Relaxed structures: ZrPdIn2

In ZrPdIn2, one In atom in 16 was replaced by Ga, Cd or Sn. All runs used one cell of 32 atoms, in which the atoms and the lattice relaxed.

ZrPdIn2 (P4/mmm), relaxed in PBEsol:
{"group": "P4/mmm", "cell": {"a": 3.202, "c": 7.477}, "sites": [["In", "2h", 0.5, 0.5, 0.2789], ["Pd", "1b", 0, 0, 0.5], ["Zr", "1a", 0, 0, 0]]}

ZrPdIn2 (P4/mmm), relaxed in HSE06:
{"group": "P4/mmm", "cell": {"a": 3.219, "c": 7.577}, "sites": [["In", "2h", 0.5, 0.5, 0.2797], ["Pd", "1b", 0, 0, 0.5], ["Zr", "1a", 0, 0, 0]]}

Ga substituting for In in ZrPdIn2 (P4/mmm), 1 in 16, relaxed in r2SCAN:
{"group": "I4mm", "cell": {"a": 9.103, "c": 15.036}, "sites": [["Ga", "2a", 0, 0, 0.138], ["In", "2a", 0, 0, 0.361], ["In", "2a", 0, 0, 0.6404], ["In", "2a", 0, 0, 0.8604], ["In", "4b", 0, 0.5, 0.1414], ["In", "4b", 0, 0.5, 0.3594], ["In", "8c", 0.2494, 0.2494, 0.6403], ["In", "8c", 0.2494, 0.2494, 0.36], ["Pd", "8d", 0, 0.2405, 0.2453], ["Pd", "8d", 0, 0.2503, 0.7506], ["Zr", "8d", 0, 0.2471, 0.0028], ["Zr", "8d", 0, 0.2508, 0.5007]]}

Ga substituting for In in ZrPdIn2 (P4/mmm), 1 in 16, relaxed in PBEsol:
{"group": "I4mm", "cell": {"a": 9.036, "c": 14.877}, "sites": [["Ga", "2a", 0, 0, 0.1378], ["In", "2a", 0, 0, 0.3618], ["In", "2a", 0, 0, 0.6395], ["In", "2a", 0, 0, 0.8611], ["In", "4b", 0, 0.5, 0.1408], ["In", "4b", 0, 0.5, 0.3599], ["In", "8c", 0.2493, 0.2493, 0.6396], ["In", "8c", 0.2495, 0.2495, 0.3606], ["Pd", "8d", 0, 0.2406, 0.2455], ["Pd", "8d", 0, 0.2501, 0.7505], ["Zr", "8d", 0, 0.2472, 0.0028], ["Zr", "8d", 0, 0.2509, 0.5006]]}

Ga substituting for In in ZrPdIn2 (P4/mmm), 1 in 16, relaxed in HSE06:
{"group": "I4mm", "cell": {"a": 9.085, "c": 15.079}, "sites": [["Ga", "2a", 0, 0, 0.1378], ["In", "2a", 0, 0, 0.361], ["In", "2a", 0, 0, 0.6401], ["In", "2a", 0, 0, 0.8606], ["In", "4b", 0, 0.5, 0.141], ["In", "4b", 0, 0.5, 0.3597], ["In", "8c", 0.2495, 0.2495, 0.3602], ["In", "8c", 0.2495, 0.2495, 0.64], ["Pd", "8d", 0, 0.2412, 0.2456], ["Pd", "8d", 0, 0.2504, 0.7505], ["Zr", "8d", 0, 0.2471, 0.0028], ["Zr", "8d", 0, 0.2507, 0.5006]]}

Cd substituting for In in ZrPdIn2 (P4/mmm), 1 in 16, relaxed in r2SCAN:
{"group": "I4mm", "cell": {"a": 9.14, "c": 15.038}, "sites": [["Cd", "2a", 0, 0, 0.1395], ["In", "2a", 0, 0, 0.3579], ["In", "2a", 0, 0, 0.6401], ["In", "2a", 0, 0, 0.86], ["In", "4b", 0, 0.5, 0.1397], ["In", "4b", 0, 0.5, 0.3603], ["In", "8c", 0.2477, 0.2477, 0.1403], ["In", "8c", 0.2499, 0.2499, 0.8599], ["Pd", "8d", 0, 0.2496, 0.7495], ["Pd", "8d", 0, 0.253, 0.2514], ["Zr", "8d", 0, 0.2493, 0.4999], ["Zr", "8d", 0, 0.2502, 0.9996]]}

Cd substituting for In in ZrPdIn2 (P4/mmm), 1 in 16, relaxed in PBEsol:
{"group": "I4mm", "cell": {"a": 9.076, "c": 14.862}, "sites": [["Cd", "2a", 0, 0, 0.1388], ["In", "2a", 0, 0, 0.3585], ["In", "2a", 0, 0, 0.6395], ["In", "2a", 0, 0, 0.8606], ["In", "4b", 0, 0.5, 0.1391], ["In", "4b", 0, 0.5, 0.3609], ["In", "8c", 0.2477, 0.2477, 0.1397], ["In", "8c", 0.2499, 0.2499, 0.8605], ["Pd", "8d", 0, 0.2497, 0.7495], ["Pd", "8d", 0, 0.2527, 0.2513], ["Zr", "8d", 0, 0.2492, 0.5], ["Zr", "8d", 0, 0.2502, 0.9997]]}

Cd substituting for In in ZrPdIn2 (P4/mmm), 1 in 16, relaxed in HSE06:
{"group": "I4mm", "cell": {"a": 9.122, "c": 15.086}, "sites": [["Cd", "2a", 0, 0, 0.1393], ["In", "2a", 0, 0, 0.3582], ["In", "2a", 0, 0, 0.6398], ["In", "2a", 0, 0, 0.8603], ["In", "4b", 0, 0.5, 0.1395], ["In", "4b", 0, 0.5, 0.3606], ["In", "8c", 0.2477, 0.2477, 0.1401], ["In", "8c", 0.25, 0.25, 0.8601], ["Pd", "8d", 0, 0.2495, 0.7495], ["Pd", "8d", 0, 0.2533, 0.2515], ["Zr", "8d", 0, 0.2493, 0.4999], ["Zr", "8d", 0, 0.2503, 0.9994]]}

Sn substituting for In in ZrPdIn2 (P4/mmm), 1 in 16, relaxed in r2SCAN:
{"group": "I4mm", "cell": {"a": 9.111, "c": 15.159}, "sites": [["In", "2a", 0, 0, 0.3618], ["In", "2a", 0, 0, 0.6402], ["In", "2a", 0, 0, 0.86], ["In", "4b", 0, 0.5, 0.1408], ["In", "4b", 0, 0.5, 0.3593], ["In", "8c", 0.2475, 0.2475, 0.6401], ["In", "8c", 0.2497, 0.2497, 0.36], ["Pd", "8d", 0, 0.2464, 0.2482], ["Pd", "8d", 0, 0.2504, 0.7507], ["Sn", "2a", 0, 0, 0.1388], ["Zr", "8d", 0, 0.25, 0.0004], ["Zr", "8d", 0, 0.2508, 0.5003]]}

Sn substituting for In in ZrPdIn2 (P4/mmm), 1 in 16, relaxed in PBEsol:
{"group": "I4mm", "cell": {"a": 9.049, "c": 14.984}, "sites": [["In", "2a", 0, 0, 0.3623], ["In", "2a", 0, 0, 0.6396], ["In", "2a", 0, 0, 0.8608], ["In", "4b", 0, 0.5, 0.1402], ["In", "4b", 0, 0.5, 0.3599], ["In", "8c", 0.2476, 0.2476, 0.6395], ["In", "8c", 0.2497, 0.2497, 0.3606], ["Pd", "8d", 0, 0.2466, 0.2482], ["Pd", "8d", 0, 0.2502, 0.7508], ["Sn", "2a", 0, 0, 0.1384], ["Zr", "8d", 0, 0.2501, 0.0004], ["Zr", "8d", 0, 0.2508, 0.5003]]}

Sn substituting for In in ZrPdIn2 (P4/mmm), 1 in 16, relaxed in HSE06:
{"group": "I4mm", "cell": {"a": 9.094, "c": 15.192}, "sites": [["In", "2a", 0, 0, 0.3621], ["In", "2a", 0, 0, 0.6399], ["In", "2a", 0, 0, 0.8603], ["In", "4b", 0, 0.5, 0.1405], ["In", "4b", 0, 0.5, 0.3596], ["In", "8c", 0.2476, 0.2476, 0.6399], ["In", "8c", 0.2498, 0.2498, 0.3603], ["Pd", "8d", 0, 0.2461, 0.248], ["Pd", "8d", 0, 0.2504, 0.7507], ["Sn", "2a", 0, 0, 0.1386], ["Zr", "8d", 0, 0.2499, 0.0005], ["Zr", "8d", 0, 0.2509, 0.5004]]}
